Relaxed structures: BeSe

In BeSe, a fraction x of the Se atoms was replaced by S. Every composition used one cell of 8 atoms with 4 of these sites, and the atoms and the lattice relaxed.

Be4Se3S (P-43m), relaxed in LDA (GPAW):
{"group": "P-43m", "cell": {"a": 5.018}, "sites": [["Be", "4e", 0.243, 0.243, 0.243], ["S", "1a", 0, 0, 0], ["Se", "3c", 0, 0.5, 0.5]]}

Be4SeS3 (P-43m), relaxed in LDA (GPAW):
{"group": "P-43m", "cell": {"a": 4.876}, "sites": [["Be", "4e", 0.2432, 0.2432, 0.7568], ["S", "3d", 0, 0, 0.5], ["Se", "1b", 0.5, 0.5, 0.5]]}
